Relaxed structures: SrZrPt2

In SrZrPt2, every Pt atom was replaced by Cu, Ag or Au. Each began in the structure of SrZrPt2, and the atoms and the lattice relaxed within its symmetry.

SrZrPt2 (P4/mmm), relaxed in LDA (VASP):
{"group": "P4/mmm", "cell": {"a": 3.365, "c": 7.324}, "sites": [["Pt", "2h", 0.5, 0.5, 0.3041], ["Sr", "1a", 0, 0, 0], ["Zr", "1b", 0, 0, 0.5]]}

SrZrPt2 (P4/mmm), relaxed in vdW-DF2 (VASP):
{"group": "P4/mmm", "cell": {"a": 3.537, "c": 7.585}, "sites": [["Pt", "2h", 0.5, 0.5, 0.3028], ["Sr", "1a", 0, 0, 0], ["Zr", "1b", 0, 0, 0.5]]}

SrZrPt2 (P4/mmm), relaxed in r2SCAN+SOC (our DFT code):
{"group": "P4/mmm", "cell": {"a": 3.416, "c": 7.446}, "sites": [["Pt", "2h", 0.5, 0.5, 0.3061], ["Sr", "1a", 0, 0, 0], ["Zr", "1b", 0, 0, 0.5]]}

SrZrPt2 (P4/mmm), relaxed in HSE06 (our DFT code):
{"group": "P4/mmm", "cell": {"a": 3.42, "c": 7.466}, "sites": [["Pt", "2h", 0.5, 0.5, 0.3082], ["Sr", "1a", 0, 0, 0], ["Zr", "1b", 0, 0, 0.5]]}

SrZrCu2 (P4/mmm), relaxed in PBEsol (our DFT code):
{"group": "P4/mmm", "cell": {"a": 3.403, "c": 7.067}, "sites": [["Cu", "2h", 0.5, 0.5, 0.3146], ["Sr", "1a", 0, 0, 0], ["Zr", "1b", 0, 0, 0.5]]}

SrZrCu2 (P4/mmm), relaxed in vdW-DF2 (VASP):
{"group": "P4/mmm", "cell": {"a": 3.532, "c": 7.303}, "sites": [["Cu", "2h", 0.5, 0.5, 0.3071], ["Sr", "1a", 0, 0, 0], ["Zr", "1b", 0, 0, 0.5]]}

SrZrCu2 (P4/mmm), relaxed in r2SCAN+SOC (our DFT code):
{"group": "P4/mmm", "cell": {"a": 3.44, "c": 7.151}, "sites": [["Cu", "2h", 0.5, 0.5, 0.317], ["Sr", "1a", 0, 0, 0], ["Zr", "1b", 0, 0, 0.5]]}

SrZrCu2 (P4/mmm), relaxed in HSE06 (our DFT code):
{"group": "P4/mmm", "cell": {"a": 3.461, "c": 7.203}, "sites": [["Cu", "2h", 0.5, 0.5, 0.3155], ["Sr", "1a", 0, 0, 0], ["Zr", "1b", 0, 0, 0.5]]}

SrZrAg2 (P4/mmm), relaxed in PBEsol (our DFT code):
{"group": "P4/mmm", "cell": {"a": 3.528, "c": 7.491}, "sites": [["Ag", "2h", 0.5, 0.5, 0.2987], ["Sr", "1a", 0, 0, 0], ["Zr", "1b", 0, 0, 0.5]]}

SrZrAg2 (P4/mmm), relaxed in vdW-DF2 (VASP):
{"group": "P4/mmm", "cell": {"a": 3.674, "c": 7.749}, "sites": [["Ag", "2h", 0.5, 0.5, 0.2902], ["Sr", "1a", 0, 0, 0], ["Zr", "1b", 0, 0, 0.5]]}

SrZrAg2 (P4/mmm), relaxed in r2SCAN+SOC (our DFT code):
{"group": "P4/mmm", "cell": {"a": 3.576, "c": 7.559}, "sites": [["Ag", "2h", 0.5, 0.5, 0.3003], ["Sr", "1a", 0, 0, 0], ["Zr", "1b", 0, 0, 0.5]]}

SrZrAg2 (P4/mmm), relaxed in HSE06 (our DFT code):
{"group": "P4/mmm", "cell": {"a": 3.608, "c": 7.555}, "sites": [["Ag", "2h", 0.5, 0.5, 0.303], ["Sr", "1a", 0, 0, 0], ["Zr", "1b", 0, 0, 0.5]]}

SrZrAu2 (P4/mmm), unstable to distortion according to a learned potential, relaxed in PBEsol (our DFT code):
{"group": "P4/mmm", "cell": {"a": 3.497, "c": 7.446}, "sites": [["Au", "2h", 0.5, 0.5, 0.3008], ["Sr", "1a", 0, 0, 0], ["Zr", "1b", 0, 0, 0.5]]}

SrZrAu2 (P4/mmm), unstable to distortion according to a learned potential, relaxed in LDA (VASP):
{"group": "P4/mmm", "cell": {"a": 3.464, "c": 7.39}, "sites": [["Au", "2h", 0.5, 0.5, 0.2995], ["Sr", "1a", 0, 0, 0], ["Zr", "1b", 0, 0, 0.5]]}

SrZrAu2 (P4/mmm), unstable to distortion according to a learned potential, relaxed in vdW-DF2 (VASP):
{"group": "P4/mmm", "cell": {"a": 3.651, "c": 7.675}, "sites": [["Au", "2h", 0.5, 0.5, 0.2923], ["Sr", "1a", 0, 0, 0], ["Zr", "1b", 0, 0, 0.5]]}

SrZrAu2 (P4/mmm), unstable to distortion according to a learned potential, relaxed in r2SCAN+SOC (our DFT code):
{"group": "P4/mmm", "cell": {"a": 3.538, "c": 7.469}, "sites": [["Au", "2h", 0.5, 0.5, 0.3041], ["Sr", "1a", 0, 0, 0], ["Zr", "1b", 0, 0, 0.5]]}

SrZrAu2 (P4/mmm), unstable to distortion according to a learned potential, relaxed in HSE06 (our DFT code):
{"group": "P4/mmm", "cell": {"a": 3.555, "c": 7.491}, "sites": [["Au", "2h", 0.5, 0.5, 0.3048], ["Sr", "1a", 0, 0, 0], ["Zr", "1b", 0, 0, 0.5]]}

SrZrAu2 (P4/mmm), held on the lattice of SrZrPt2, relaxed in r2SCAN (our DFT code):
{"group": "P4/mmm", "cell": {"a": 3.418, "c": 7.451}, "sites": [["Au", "2h", 0.5, 0.5, 0.2945], ["Sr", "1a", 0, 0, 0], ["Zr", "1b", 0, 0, 0.5]]}

SrZrAu2 (P4/mmm), held on the lattice of SrZrPt2, relaxed in PBEsol (our DFT code):
{"group": "P4/mmm", "cell": {"a": 3.388, "c": 7.383}, "sites": [["Au", "2h", 0.5, 0.5, 0.2927], ["Sr", "1a", 0, 0, 0], ["Zr", "1b", 0, 0, 0.5]]}

SrZrAu2 (P4/mmm), held on the lattice of SrZrPt2, relaxed in vdW-DF2 (VASP):
{"group": "P4/mmm", "cell": {"a": 3.537, "c": 7.585}, "sites": [["Au", "2h", 0.5, 0.5, 0.2863], ["Sr", "1a", 0, 0, 0], ["Zr", "1b", 0, 0, 0.5]]}

SrZrAu2 (P4/mmm), held on the lattice of SrZrPt2, relaxed in r2SCAN+SOC (our DFT code):
{"group": "P4/mmm", "cell": {"a": 3.416, "c": 7.446}, "sites": [["Au", "2h", 0.5, 0.5, 0.2965], ["Sr", "1a", 0, 0, 0], ["Zr", "1b", 0, 0, 0.5]]}

SrZrAu2 (P4/mmm), held on the lattice of SrZrPt2, relaxed in HSE06 (our DFT code):
{"group": "P4/mmm", "cell": {"a": 3.42, "c": 7.466}, "sites": [["Au", "2h", 0.5, 0.5, 0.2983], ["Sr", "1a", 0, 0, 0], ["Zr", "1b", 0, 0, 0.5]]}
